Relaxed structures: Co5NiCu4

In Co5NiCu4, every Co atom was replaced by Mn, Ru, Rh or Ir. Each began in the structure of Co5NiCu4, and the atoms and the lattice relaxed within its symmetry.

Co5NiCu4 (P3m1), spin-polarized, relaxed in HSEsol:
{"group": "P3m1", "cell": {"a": 2.479, "c": 20.979}, "sites": [["Co", "1b", "1/3", "2/3", 0.2473], ["Co", "1b", "1/3", "2/3", 0.8518], ["Co", "1c", "2/3", "1/3", 0.5518], ["Co", "1c", "2/3", "1/3", 0.7558], ["Co", "1c", "2/3", "1/3", 0.9487], ["Cu", "1b", "1/3", "2/3", 0.4503], ["Cu", "1b", "1/3", "2/3", 0.6542], ["Cu", "1c", "2/3", "1/3", 0.1458], ["Cu", "1c", "2/3", "1/3", 0.3488], ["Ni", "1b", "1/3", "2/3", 0.0457]]}

Co5NiCu4 (P3m1), spin-polarized, relaxed in HSE06 (doubtful):
{"group": "P3m1", "cell": {"a": 2.516, "c": 21.358}, "sites": [["Co", "1b", "1/3", "2/3", 0.2474], ["Co", "1b", "1/3", "2/3", 0.8527], ["Co", "1c", "2/3", "1/3", 0.5506], ["Co", "1c", "2/3", "1/3", 0.7554], ["Co", "1c", "2/3", "1/3", 0.9498], ["Cu", "1b", "1/3", "2/3", 0.4498], ["Cu", "1b", "1/3", "2/3", 0.6533], ["Cu", "1c", "2/3", "1/3", 0.1463], ["Cu", "1c", "2/3", "1/3", 0.3485], ["Ni", "1b", "1/3", "2/3", 0.0462]]}

Mn5NiCu4 (P3m1), spin-polarized, not the ground state, relaxed in r2SCAN (doubtful):
{"group": "P3m1", "cell": {"a": 2.7, "c": 20.929}, "sites": [["Cu", "1b", "1/3", "2/3", 0.445], ["Cu", "1b", "1/3", "2/3", 0.6453], ["Cu", "1c", "2/3", "1/3", 0.1493], ["Cu", "1c", "2/3", "1/3", 0.3494], ["Mn", "1b", "1/3", "2/3", 0.2495], ["Mn", "1b", "1/3", "2/3", 0.8525], ["Mn", "1c", "2/3", "1/3", 0.5454], ["Mn", "1c", "2/3", "1/3", 0.7463], ["Mn", "1c", "2/3", "1/3", 0.9622], ["Ni", "1b", "1/3", "2/3", 0.0552]]}

Ru5NiCu4 (P3m1), spin-polarized, relaxed in r2SCAN (doubtful):
{"group": "P3m1", "cell": {"a": 2.644, "c": 21.052}, "sites": [["Cu", "1b", "1/3", "2/3", 0.4459], ["Cu", "1b", "1/3", "2/3", 0.6504], ["Cu", "1c", "2/3", "1/3", 0.1455], ["Cu", "1c", "2/3", "1/3", 0.35], ["Ni", "1b", "1/3", "2/3", 0.0511], ["Ru", "1b", "1/3", "2/3", 0.2477], ["Ru", "1b", "1/3", "2/3", 0.8536], ["Ru", "1c", "2/3", "1/3", 0.5482], ["Ru", "1c", "2/3", "1/3", 0.7539], ["Ru", "1c", "2/3", "1/3", 0.9537]]}

Ru5NiCu4 (P3m1), spin-polarized, relaxed in HSEsol (doubtful):
{"group": "P3m1", "cell": {"a": 2.62, "c": 21.202}, "sites": [["Cu", "1b", "1/3", "2/3", 0.4473], ["Cu", "1b", "1/3", "2/3", 0.6512], ["Cu", "1c", "2/3", "1/3", 0.147], ["Cu", "1c", "2/3", "1/3", 0.351], ["Ni", "1b", "1/3", "2/3", 0.0502], ["Ru", "1b", "1/3", "2/3", 0.2491], ["Ru", "1b", "1/3", "2/3", 0.8514], ["Ru", "1c", "2/3", "1/3", 0.5492], ["Ru", "1c", "2/3", "1/3", 0.7543], ["Ru", "1c", "2/3", "1/3", 0.9493]]}

Rh5NiCu4 (P3m1), relaxed in r2SCAN:
{"group": "P3m1", "cell": {"a": 2.635, "c": 21.178}, "sites": [["Cu", "1b", "1/3", "2/3", 0.4449], ["Cu", "1b", "1/3", "2/3", 0.6474], ["Cu", "1c", "2/3", "1/3", 0.1476], ["Cu", "1c", "2/3", "1/3", 0.3503], ["Ni", "1b", "1/3", "2/3", 0.0541], ["Rh", "1b", "1/3", "2/3", 0.2491], ["Rh", "1b", "1/3", "2/3", 0.8533], ["Rh", "1c", "2/3", "1/3", 0.5461], ["Rh", "1c", "2/3", "1/3", 0.749], ["Rh", "1c", "2/3", "1/3", 0.9581]]}

Rh5NiCu4 (P3m1), relaxed in HSEsol:
{"group": "P3m1", "cell": {"a": 2.61, "c": 21.04}, "sites": [["Cu", "1b", "1/3", "2/3", 0.4457], ["Cu", "1b", "1/3", "2/3", 0.6481], ["Cu", "1c", "2/3", "1/3", 0.1468], ["Cu", "1c", "2/3", "1/3", 0.3495], ["Ni", "1b", "1/3", "2/3", 0.0518], ["Rh", "1b", "1/3", "2/3", 0.2486], ["Rh", "1b", "1/3", "2/3", 0.8548], ["Rh", "1c", "2/3", "1/3", 0.5465], ["Rh", "1c", "2/3", "1/3", 0.7505], ["Rh", "1c", "2/3", "1/3", 0.9576]]}

Rh5NiCu4 (P3m1), relaxed in HSE06:
{"group": "P3m1", "cell": {"a": 2.635, "c": 21.278}, "sites": [["Cu", "1b", "1/3", "2/3", 0.4461], ["Cu", "1b", "1/3", "2/3", 0.6486], ["Cu", "1c", "2/3", "1/3", 0.1466], ["Cu", "1c", "2/3", "1/3", 0.3493], ["Ni", "1b", "1/3", "2/3", 0.051], ["Rh", "1b", "1/3", "2/3", 0.2484], ["Rh", "1b", "1/3", "2/3", 0.8549], ["Rh", "1c", "2/3", "1/3", 0.5469], ["Rh", "1c", "2/3", "1/3", 0.751], ["Rh", "1c", "2/3", "1/3", 0.9572]]}

Ir5NiCu4 (P3m1), relaxed in r2SCAN:
{"group": "P3m1", "cell": {"a": 2.667, "c": 21.22}, "sites": [["Cu", "1b", "1/3", "2/3", 0.4442], ["Cu", "1b", "1/3", "2/3", 0.647], ["Cu", "1c", "2/3", "1/3", 0.1475], ["Cu", "1c", "2/3", "1/3", 0.3505], ["Ir", "1b", "1/3", "2/3", 0.2491], ["Ir", "1b", "1/3", "2/3", 0.8537], ["Ir", "1c", "2/3", "1/3", 0.5456], ["Ir", "1c", "2/3", "1/3", 0.7486], ["Ir", "1c", "2/3", "1/3", 0.9592], ["Ni", "1b", "1/3", "2/3", 0.0545]]}

Ir5NiCu4 (P3m1), relaxed in HSEsol:
{"group": "P3m1", "cell": {"a": 2.637, "c": 21.221}, "sites": [["Cu", "1b", "1/3", "2/3", 0.445], ["Cu", "1b", "1/3", "2/3", 0.6481], ["Cu", "1c", "2/3", "1/3", 0.1464], ["Cu", "1c", "2/3", "1/3", 0.3498], ["Ir", "1b", "1/3", "2/3", 0.2484], ["Ir", "1b", "1/3", "2/3", 0.8545], ["Ir", "1c", "2/3", "1/3", 0.5463], ["Ir", "1c", "2/3", "1/3", 0.7505], ["Ir", "1c", "2/3", "1/3", 0.9591], ["Ni", "1b", "1/3", "2/3", 0.0519]]}

Ir5NiCu4 (P3m1), relaxed in HSE06:
{"group": "P3m1", "cell": {"a": 2.657, "c": 21.462}, "sites": [["Cu", "1b", "1/3", "2/3", 0.4455], ["Cu", "1b", "1/3", "2/3", 0.6487], ["Cu", "1c", "2/3", "1/3", 0.1461], ["Cu", "1c", "2/3", "1/3", 0.3496], ["Ir", "1b", "1/3", "2/3", 0.2482], ["Ir", "1b", "1/3", "2/3", 0.8545], ["Ir", "1c", "2/3", "1/3", 0.5469], ["Ir", "1c", "2/3", "1/3", 0.7512], ["Ir", "1c", "2/3", "1/3", 0.9585], ["Ni", "1b", "1/3", "2/3", 0.0509]]}

Rh5NiCu4 (P3m1), held on the lattice of Co5NiCu4, relaxed in PBEsol:
{"group": "P3m1", "cell": {"a": 2.464, "c": 20.464}, "sites": [["Cu", "1b", "1/3", "2/3", 0.4438], ["Cu", "1b", "1/3", "2/3", 0.6457], ["Cu", "1c", "2/3", "1/3", 0.149], ["Cu", "1c", "2/3", "1/3", 0.3511], ["Ni", "1b", "1/3", "2/3", 0.0568], ["Rh", "1b", "1/3", "2/3", 0.2502], ["Rh", "1b", "1/3", "2/3", 0.8528], ["Rh", "1c", "2/3", "1/3", 0.5448], ["Rh", "1c", "2/3", "1/3", 0.7468], ["Rh", "1c", "2/3", "1/3", 0.959]]}

Rh5NiCu4 (P3m1), held on the lattice of Co5NiCu4, relaxed in r2SCAN:
{"group": "P3m1", "cell": {"a": 2.48, "c": 20.744}, "sites": [["Cu", "1b", "1/3", "2/3", 0.4438], ["Cu", "1b", "1/3", "2/3", 0.6458], ["Cu", "1c", "2/3", "1/3", 0.1489], ["Cu", "1c", "2/3", "1/3", 0.351], ["Ni", "1b", "1/3", "2/3", 0.0566], ["Rh", "1b", "1/3", "2/3", 0.2501], ["Rh", "1b", "1/3", "2/3", 0.853], ["Rh", "1c", "2/3", "1/3", 0.5448], ["Rh", "1c", "2/3", "1/3", 0.7469], ["Rh", "1c", "2/3", "1/3", 0.9592]]}

Rh5NiCu4 (P3m1), held on the lattice of Co5NiCu4, relaxed in HSEsol:
{"group": "P3m1", "cell": {"a": 2.479, "c": 20.978}, "sites": [["Cu", "1b", "1/3", "2/3", 0.4446], ["Cu", "1b", "1/3", "2/3", 0.6466], ["Cu", "1c", "2/3", "1/3", 0.1482], ["Cu", "1c", "2/3", "1/3", 0.3505], ["Ni", "1b", "1/3", "2/3", 0.0549], ["Rh", "1b", "1/3", "2/3", 0.2497], ["Rh", "1b", "1/3", "2/3", 0.8533], ["Rh", "1c", "2/3", "1/3", 0.5454], ["Rh", "1c", "2/3", "1/3", 0.7483], ["Rh", "1c", "2/3", "1/3", 0.9585]]}

Rh5NiCu4 (P3m1), held on the lattice of Co5NiCu4, relaxed in HSE06:
{"group": "P3m1", "cell": {"a": 2.517, "c": 21.291}, "sites": [["Cu", "1b", "1/3", "2/3", 0.4451], ["Cu", "1b", "1/3", "2/3", 0.6472], ["Cu", "1c", "2/3", "1/3", 0.1479], ["Cu", "1c", "2/3", "1/3", 0.3502], ["Ni", "1b", "1/3", "2/3", 0.0539], ["Rh", "1b", "1/3", "2/3", 0.2495], ["Rh", "1b", "1/3", "2/3", 0.8533], ["Rh", "1c", "2/3", "1/3", 0.5459], ["Rh", "1c", "2/3", "1/3", 0.749], ["Rh", "1c", "2/3", "1/3", 0.958]]}
